Relaxed structures: LiCuAl2Se4

In LiCuAl2Se4, one Al atom in 8 was replaced by Ga, Ge or Cd. All runs used one cell of 32 atoms, in which the atoms and the lattice relaxed.

LiCuAl2Se4 (I-42m), relaxed in r2SCAN (VASP):
{"group": "I-42m", "cell": {"a": 5.516, "c": 11.618}, "sites": [["Al", "4d", 0, 0.5, 0.25], ["Cu", "2b", 0, 0, 0.5], ["Li", "2a", 0, 0, 0], ["Se", "8i", 0.2456, 0.2456, 0.6281]]}

Ga substituting for Al in LiCuAl2Se4 (I-42m), 1 in 8, relaxed in r2SCAN (VASP):
{"group": "I-4", "cell": {"a": 7.805, "c": 23.24}, "sites": [["Al", "2a", 0, 0, 0], ["Al", "2b", 0, 0, 0.5], ["Al", "2c", 0, 0.5, 0.25], ["Al", "4e", 0, 0, 0.2499], ["Al", "4f", 0, 0.5, 0.5003], ["Cu", "8g", 0.2491, 0.7502, 0.1248], ["Ga", "2d", 0, 0.5, 0.75], ["Li", "8g", 0.2492, 0.7497, 0.3749], ["Se", "8g", 0.004, 0.7497, 0.0607], ["Se", "8g", 0.0044, 0.7503, 0.561], ["Se", "8g", 0.0048, 0.248, 0.8118], ["Se", "8g", 0.0049, 0.2499, 0.3108]]}

Ga substituting for Al in LiCuAl2Se4 (I-42m), 1 in 8, relaxed in PBEsol (VASP):
{"group": "I-4", "cell": {"a": 7.792, "c": 23.065}, "sites": [["Al", "2a", 0, 0, 0], ["Al", "2b", 0, 0, 0.5], ["Al", "2c", 0, 0.5, 0.25], ["Al", "4e", 0, 0, 0.2498], ["Al", "4f", 0, 0.5, 0.5002], ["Cu", "8g", 0.2489, 0.7504, 0.125], ["Ga", "2d", 0, 0.5, 0.75], ["Li", "8g", 0.2486, 0.7507, 0.3751], ["Se", "8g", 0.0046, 0.7499, 0.0618], ["Se", "8g", 0.0048, 0.2486, 0.8127], ["Se", "8g", 0.0056, 0.2498, 0.3118], ["Se", "8g", 0.0059, 0.7502, 0.5619]]}

Ge substituting for Al in LiCuAl2Se4 (I-42m), 1 in 8, spin-polarized, relaxed in r2SCAN (VASP):
{"group": "I-4", "cell": {"a": 7.849, "c": 23.228}, "sites": [["Al", "2a", 0, 0, 0], ["Al", "2b", 0, 0, 0.5], ["Al", "2c", 0, 0.5, 0.25], ["Al", "4e", 0, 0, 0.2495], ["Al", "4f", 0, 0.5, 0.5015], ["Cu", "8g", 0.2471, 0.7481, 0.1245], ["Ge", "2d", 0, 0.5, 0.75], ["Li", "8g", 0.2468, 0.7482, 0.3755], ["Se", "8g", 0.0044, 0.748, 0.0597], ["Se", "8g", 0.0046, 0.2495, 0.3104], ["Se", "8g", 0.0051, 0.7515, 0.5615], ["Se", "8g", 0.0056, 0.2377, 0.8144]]}

Ge substituting for Al in LiCuAl2Se4 (I-42m), 1 in 8, spin-polarized, relaxed in PBEsol (VASP):
{"group": "I-4", "cell": {"a": 7.836, "c": 23.035}, "sites": [["Al", "2a", 0, 0, 0], ["Al", "2b", 0, 0, 0.5], ["Al", "2c", 0, 0.5, 0.25], ["Al", "4e", 0, 0, 0.2494], ["Al", "4f", 0, 0.5, 0.5015], ["Cu", "8g", 0.2479, 0.7485, 0.1243], ["Ge", "2d", 0, 0.5, 0.75], ["Li", "8g", 0.2458, 0.7481, 0.3754], ["Se", "8g", 0.0051, 0.7481, 0.0608], ["Se", "8g", 0.0054, 0.7515, 0.5625], ["Se", "8g", 0.0058, 0.2385, 0.8151], ["Se", "8g", 0.0064, 0.2496, 0.3114]]}

Cd substituting for Al in LiCuAl2Se4 (I-42m), 1 in 8, relaxed in r2SCAN (VASP):
{"group": "I-4", "cell": {"a": 7.85, "c": 23.375}, "sites": [["Al", "2a", 0, 0, 0], ["Al", "2b", 0, 0, 0.5], ["Al", "2c", 0, 0.5, 0.25], ["Al", "4e", 0, 0, 0.2452], ["Al", "4f", 0, 0.5, 0.5033], ["Cd", "2d", 0, 0.5, 0.75], ["Cu", "8g", 0.2443, 0.7447, 0.1249], ["Li", "8g", 0.243, 0.746, 0.3758], ["Se", "8g", 0.0042, 0.2352, 0.8177], ["Se", "8g", 0.0045, 0.7457, 0.0584], ["Se", "8g", 0.006, 0.2471, 0.309], ["Se", "8g", 0.006, 0.7536, 0.5621]]}

Cd substituting for Al in LiCuAl2Se4 (I-42m), 1 in 8, relaxed in PBEsol (VASP):
{"group": "I-4", "cell": {"a": 7.828, "c": 23.224}, "sites": [["Al", "2a", 0, 0, 0], ["Al", "2b", 0, 0, 0.5], ["Al", "2c", 0, 0.5, 0.25], ["Al", "4e", 0, 0, 0.2454], ["Al", "4f", 0, 0.5, 0.5036], ["Cd", "2d", 0, 0.5, 0.75], ["Cu", "8g", 0.2441, 0.7446, 0.1241], ["Li", "8g", 0.2429, 0.746, 0.3752], ["Se", "8g", 0.0044, 0.7455, 0.0593], ["Se", "8g", 0.0058, 0.2367, 0.8182], ["Se", "8g", 0.0063, 0.7538, 0.5632], ["Se", "8g", 0.0077, 0.2472, 0.3099]]}
